Relaxed structures: Co

Films of Co with (111) faces were cut to different thicknesses. Each has the bulk's composition, and bare surfaces. The in-plane lattice was held at the bulk's, and all atoms relaxed.

The (111) surface of Co (Fm-3m), 6.0 Å film, spin-polarized, relaxed in PBEsol (GPAW):
3
Lattice="2.458 0 0 -1.229 2.1287 0 0 0 17.0001" pbc="T T F"
Co 1.229 0.71 6.524
Co 0 1.419 8.5
Co 0 0 10.476

The (111) surface of Co (Fm-3m), 10.0 Å film, spin-polarized, relaxed in PBEsol (GPAW):
5
Lattice="2.458 0 0 -1.229 2.1287 0 0 0 21.0003" pbc="T T F"
Co 1.229 0.71 6.52
Co 0 1.419 8.474
Co 0 0 10.5
Co 1.229 0.71 12.526
Co 0 1.419 14.48

The (111) surface of Co (Fm-3m), 14.0 Å film, spin-polarized, relaxed in PBEsol (GPAW):
7
Lattice="2.458 0 0 -1.229 2.1287 0 0 0 25.0004" pbc="T T F"
Co 1.229 0.71 6.511
Co 0 1.419 8.461
Co 0 0 10.499
Co 1.229 0.71 12.5
Co 0 1.419 14.501
Co 0 0 16.539
Co 1.229 0.71 18.49

The (111) surface of Co (Fm-3m), 18.0 Å film, spin-polarized, relaxed in PBEsol (GPAW):
9
Lattice="2.458 0 0 -1.229 2.1287 0 0 0 29.0006" pbc="T T F"
Co 1.229 0.71 6.506
Co 0 1.419 8.455
Co 0 0 10.494
Co 1.229 0.71 12.49
Co 0 1.419 14.5
Co 0 0 16.51
Co 1.229 0.71 18.506
Co 0 1.419 20.546
Co 0 0 22.495
